Relaxed structures: Rb3KS2

In Rb3KS2, every S atom was replaced by Se or Te. Each began in the structure of Rb3KS2, and the atoms and the lattice relaxed within its symmetry.

Rb3KS2 (P-4m2), relaxed in WC (GPAW):
{"group": "P-4m2", "cell": {"a": 5.379, "c": 7.606}, "sites": [["K", "1d", 0, 0, 0.5], ["Rb", "1a", 0, 0, 0], ["Rb", "1b", 0.5, 0.5, 0], ["Rb", "1c", 0.5, 0.5, 0.5], ["S", "2g", 0, 0.5, 0.2554]]}

Rb3KS2 (P-4m2), relaxed in PBEsol+D3 (SIESTA):
{"group": "P-4m2", "cell": {"a": 5.33, "c": 7.533}, "sites": [["K", "1d", 0, 0, 0.5], ["Rb", "1a", 0, 0, 0], ["Rb", "1b", 0.5, 0.5, 0], ["Rb", "1c", 0.5, 0.5, 0.5], ["S", "2g", 0, 0.5, 0.2556]]}

Rb3KSe2 (P-4m2), relaxed in WC (GPAW):
{"group": "P-4m2", "cell": {"a": 5.576, "c": 7.884}, "sites": [["K", "1d", 0, 0, 0.5], ["Rb", "1a", 0, 0, 0], ["Rb", "1b", 0.5, 0.5, 0], ["Rb", "1c", 0.5, 0.5, 0.5], ["Se", "2g", 0, 0.5, 0.2553]]}

Rb3KSe2 (P-4m2), relaxed in PBEsol+D3 (SIESTA):
{"group": "P-4m2", "cell": {"a": 5.524, "c": 7.808}, "sites": [["K", "1d", 0, 0, 0.5], ["Rb", "1a", 0, 0, 0], ["Rb", "1b", 0.5, 0.5, 0], ["Rb", "1c", 0.5, 0.5, 0.5], ["Se", "2g", 0, 0.5, 0.2555]]}

Rb3KTe2 (P-4m2), relaxed in PBEsol (Quantum ESPRESSO):
{"group": "P-4m2", "cell": {"a": 5.907, "c": 8.351}, "sites": [["K", "1d", 0, 0, 0.5], ["Rb", "1a", 0, 0, 0], ["Rb", "1b", 0.5, 0.5, 0], ["Rb", "1c", 0.5, 0.5, 0.5], ["Te", "2g", 0, 0.5, 0.2553]]}

Rb3KTe2 (P-4m2), relaxed in r2SCAN (VASP):
{"group": "P-4m2", "cell": {"a": 5.991, "c": 8.47}, "sites": [["K", "1d", 0, 0, 0.5], ["Rb", "1a", 0, 0, 0], ["Rb", "1b", 0.5, 0.5, 0], ["Rb", "1c", 0.5, 0.5, 0.5], ["Te", "2g", 0, 0.5, 0.2557]]}

Rb3KTe2 (P-4m2), relaxed in WC (GPAW):
{"group": "P-4m2", "cell": {"a": 5.918, "c": 8.366}, "sites": [["K", "1d", 0, 0, 0.5], ["Rb", "1a", 0, 0, 0], ["Rb", "1b", 0.5, 0.5, 0], ["Rb", "1c", 0.5, 0.5, 0.5], ["Te", "2g", 0, 0.5, 0.2553]]}

Rb3KTe2 (P-4m2), relaxed in PBEsol+D3 (SIESTA):
{"group": "P-4m2", "cell": {"a": 5.857, "c": 8.28}, "sites": [["K", "1d", 0, 0, 0.5], ["Rb", "1a", 0, 0, 0], ["Rb", "1b", 0.5, 0.5, 0], ["Rb", "1c", 0.5, 0.5, 0.5], ["Te", "2g", 0, 0.5, 0.2555]]}

Rb3KSe2 (P-4m2), held on the lattice of Rb3KS2, relaxed in HSE06 (VASP):
{"group": "P-4m2", "cell": {"a": 5.446, "c": 7.702}, "sites": [["K", "1d", 0, 0, 0.5], ["Rb", "1a", 0, 0, 0], ["Rb", "1b", 0.5, 0.5, 0], ["Rb", "1c", 0.5, 0.5, 0.5], ["Se", "2g", 0, 0.5, 0.256]]}

Rb3KSe2 (P-4m2), held on the lattice of Rb3KS2, relaxed in PBEsol (Quantum ESPRESSO):
{"group": "P-4m2", "cell": {"a": 5.372, "c": 7.595}, "sites": [["K", "1d", 0, 0, 0.5], ["Rb", "1a", 0, 0, 0], ["Rb", "1b", 0.5, 0.5, 0], ["Rb", "1c", 0.5, 0.5, 0.5], ["Se", "2g", 0, 0.5, 0.256]]}

Rb3KSe2 (P-4m2), held on the lattice of Rb3KS2, relaxed in r2SCAN (VASP):
{"group": "P-4m2", "cell": {"a": 5.438, "c": 7.688}, "sites": [["K", "1d", 0, 0, 0.5], ["Rb", "1a", 0, 0, 0], ["Rb", "1b", 0.5, 0.5, 0], ["Rb", "1c", 0.5, 0.5, 0.5], ["Se", "2g", 0, 0.5, 0.2565]]}

Rb3KSe2 (P-4m2), held on the lattice of Rb3KS2, relaxed in WC (GPAW):
{"group": "P-4m2", "cell": {"a": 5.379, "c": 7.606}, "sites": [["K", "1d", 0, 0, 0.5], ["Rb", "1a", 0, 0, 0], ["Rb", "1b", 0.5, 0.5, 0], ["Rb", "1c", 0.5, 0.5, 0.5], ["Se", "2g", 0, 0.5, 0.256]]}

Rb3KSe2 (P-4m2), held on the lattice of Rb3KS2, relaxed in PBEsol+D3 (SIESTA):
{"group": "P-4m2", "cell": {"a": 5.33, "c": 7.534}, "sites": [["K", "1d", 0, 0, 0.5], ["Rb", "1a", 0, 0, 0], ["Rb", "1b", 0.5, 0.5, 0], ["Rb", "1c", 0.5, 0.5, 0.5], ["Se", "2g", 0, 0.5, 0.2564]]}
